Relaxed structures: SrCdOTe

In SrCdOTe, every Sr atom was replaced by Ca, Ba or Pb. Each began in the structure of SrCdOTe, and the atoms and the lattice relaxed within its symmetry.

SrCdOTe (Cmcm), unstable to distortion according to a learned potential, relaxed in rev-vdW-DF2 (VASP):
{"group": "Cmcm", "cell": {"a": 4.244, "b": 14.547, "c": 6.295}, "sites": [["Cd", "4c", 0, 0.3939, 0.25], ["O", "4b", 0, 0.5, 0], ["Sr", "4c", 0, 0.083, 0.25], ["Te", "4c", 0, 0.2195, 0.75]]}

CaCdOTe (Cmcm), held on the lattice of SrCdOTe, relaxed in rev-vdW-DF2 (VASP):
{"group": "Cmcm", "cell": {"a": 4.247, "b": 14.532, "c": 6.296}, "sites": [["Ca", "4c", 0, 0.0799, 0.25], ["Cd", "4c", 0, 0.3935, 0.25], ["O", "4b", 0, 0.5, 0], ["Te", "4c", 0, 0.2212, 0.75]]}
